Ge2Te3Se (Cm)

Ge2Te3Se was modelled from Ge2S3Se (Cm) by replacing S by Te.

Method
The geometry is from rVV10 (420 eV cutoff) under symmetry constraints. Values from r2SCAN+D3(BJ) and the hybrid HSE06+D3(BJ) follow a separate relaxation.

Computing times, on virtual CPUs of a shared AMD EPYC server
Method | k-points | One run
rVV10 | 7×7×7 | 93 s on 1 CPU
r2SCAN+D3(BJ) | 7×7×7 | 2 min on 1 CPU
HSE06+D3(BJ) | 7×7×7 | 83 s on 8 CPUs
One run is the wall time to compute the 6-atom cell from scratch, at fixed geometry with those k-points, plus any analysis of its bands, orbitals and charges, which differs between methods.

HSE06+D3(BJ): In tests on layered crystals, this functional made a layer's own lattice about 1% too small, and put the layers about 3% too close. HSE06+D3(BJ) tends to make a metal's bands too wide and its moments too large, so a GGA is often nearer to measurement. The density of states is a broadened average over interpolated bands, and can be 20% or more from the value at the Fermi level itself. The geometry comes from the rVV10 functional, which tends to make lattice constants too large, by up to about 3%.

Structure
data_Ge2Te3Se
_symmetry_space_group_name_H-M 'Cm'
_symmetry_Int_Tables_number 8
_cell_length_a 11.498
_cell_length_b 6.507
_cell_length_c 6.248
_cell_angle_alpha 90
_cell_angle_beta 122.12
_cell_angle_gamma 90
loop_
_atom_site_label
_atom_site_fract_x
_atom_site_fract_y
_atom_site_fract_z
Te1 0.1398 0 0.4019
Te2 0.6415 0 0.8885
Te3 0.8526 0 0.6106
Ge1 0.4982 0.2475 0.0061
Se1 0.366 0 0.0931

Stability
At 0 K, rVV10 finds almost no stiffness against one strain.

Properties
Method | Formation energy (eV/atom) | Volume per atom (Å³) | Density of states within 0.4 eV of E_F (states/eV per atom)
rVV10 | 0.013 | 32.99 | 0.46
r2SCAN+D3(BJ) | −0.047 | 34.03 | 0.25
HSE06+D3(BJ) | −0.021 | 30.87 | n/a

It has no band gap in rVV10, and the states at the Fermi level are mainly Te p.